Relaxed structures: In5GaAlP7

In In5GaAlP7, every Ga atom was replaced by B, As or Sb. Each began in the structure of In5GaAlP7, and the atoms and the lattice relaxed within its symmetry.

In5BAlP7 (R3m), unstable to distortion according to a learned potential, relaxed in PBEsol (VASP):
{"group": "R3m", "cell": {"a": 3.993, "c": 69.029}, "sites": [["Al", "3a", 0, 0, 0.4314], ["B", "3a", 0, 0, 0.8577], ["In", "3a", 0, 0, 0.0004], ["In", "3a", 0, 0, 0.146], ["In", "3a", 0, 0, 0.2833], ["In", "3a", 0, 0, 0.5662], ["In", "3a", 0, 0, 0.7175], ["P", "3a", 0, 0, 0.0369], ["P", "3a", 0, 0, 0.1828], ["P", "3a", 0, 0, 0.3198], ["P", "3a", 0, 0, 0.4654], ["P", "3a", 0, 0, 0.6027], ["P", "3a", 0, 0, 0.7543], ["P", "3a", 0, 0, 0.8857]]}

In5AsAlP7 (R3m), relaxed in PBEsol (VASP):
{"group": "R3m", "cell": {"a": 4.177, "c": 67.168}, "sites": [["Al", "3a", 0, 0, 0.5687], ["As", "3a", 0, 0, 0.1471], ["In", "3a", 0, 0, 0.0001], ["In", "3a", 0, 0, 0.283], ["In", "3a", 0, 0, 0.4342], ["In", "3a", 0, 0, 0.7171], ["In", "3a", 0, 0, 0.8545], ["P", "3a", 0, 0, 0.1125], ["P", "3a", 0, 0, 0.2449], ["P", "3a", 0, 0, 0.3964], ["P", "3a", 0, 0, 0.5336], ["P", "3a", 0, 0, 0.6793], ["P", "3a", 0, 0, 0.8164], ["P", "3a", 0, 0, 0.9623]]}

In5SbAlP7 (R3m), unstable to distortion according to a learned potential, relaxed in PBEsol (VASP):
{"group": "R3m", "cell": {"a": 4.113, "c": 72.763}, "sites": [["Al", "3a", 0, 0, 0.5734], ["In", "3a", 0, 0, 0.2844], ["In", "3a", 0, 0, 0.4253], ["In", "3a", 0, 0, 0.7117], ["In", "3a", 0, 0, 0.8623], ["In", "3a", 0, 0, 0.9981], ["P", "3a", 0, 0, 0.1042], ["P", "3a", 0, 0, 0.2491], ["P", "3a", 0, 0, 0.3902], ["P", "3a", 0, 0, 0.5408], ["P", "3a", 0, 0, 0.6766], ["P", "3a", 0, 0, 0.827], ["P", "3a", 0, 0, 0.963], ["Sb", "3a", 0, 0, 0.1439]]}
